HfTe2S (P21/m)

This crystal was derived from TiS3 (P21/m) by replacing 66.7% of the S by Te in an ordered pattern, then replacing Ti by Hf.

How was it computed?
We optimised the atoms and lattice with plane-wave r2SCAN+D3(BJ) in our DFT code, keeping the symmetry. For comparison we relaxed it with the hybrid HSE06+D3(BJ) (our DFT code) and rVV10 (our DFT code).

Computing times, on virtual CPUs of a shared Intel Xeon server
Method | k-points | One run
r2SCAN+D3(BJ) (our DFT code) | 7×10×4 | 3 min on 1 CPU
r2SCAN+D3(BJ) (VASP) | 7×10×4 | not given
rVV10 (our DFT code) | 7×10×4 | 2.6 min on 1 CPU
mBEEF (VASP) | 7×10×4 | not given
r2SCAN+D3(BJ)-ATM (our DFT code) | 7×10×4 | 2.2 min on 1 CPU
HSE06+D3(BJ) (our DFT code) | 6×8×3 | 2 min on 6 CPUs
One run is the wall time to compute the 8-atom cell from scratch, at fixed geometry with those k-points, plus any analysis of its bands, orbitals and charges, which differs between methods.

The formation energy's elemental references include the S8 molecule. HSE06+D3(BJ) (our DFT code): In tests on layered crystals, this functional made a layer's own lattice about 1% too small, and put the layers about 3% too close. HSE06+D3(BJ) tends to make a metal's bands too wide and its moments too large, so a GGA is often nearer to measurement. The density of states is a broadened average over interpolated bands, and can be 20% or more from the value at the Fermi level itself.

Where are the atoms?
Monoclinic, P21/m (No. 11), with a = 5.458 Å, b = 3.781 Å, c = 10.029 Å, β = 101.6°
S 2e (0.913, 1/4, 0.1874)
Te 2e (0.383, 1/4, 0.1479), 2e (0.273, 1/4, 0.5528)
Hf 2e (0.178, 3/4, 0.3172)

What does the calculation predict?
Formation energy (eV/atom): r2SCAN+D3(BJ) gives −0.939, HSE06+D3(BJ) gives −1.007, rVV10 gives −0.783
Volume per atom (Å³): r2SCAN+D3(BJ) gives 25.34, HSE06+D3(BJ) gives 23.64, rVV10 gives 26.40
Bulk modulus (GPa): rVV10 gives 42
Density of states at E_F (states/eV per atom): r2SCAN+D3(BJ) gives 0.21, HSE06+D3(BJ) gives 0.16, rVV10 gives 0.24
Shear modulus (GPa): rVV10 gives 25
Highest phonon at Γ (cm⁻¹): r2SCAN+D3(BJ) gives 286, HSE06+D3(BJ) gives 301, rVV10 gives 274

It has no band gap in r2SCAN+D3(BJ), and the states at the Fermi level are mainly Te p. It has none in HSE06+D3(BJ) either.

What is known of its stability?
At 0 K, r2SCAN+D3(BJ) finds no imaginary vibration at the zone centre.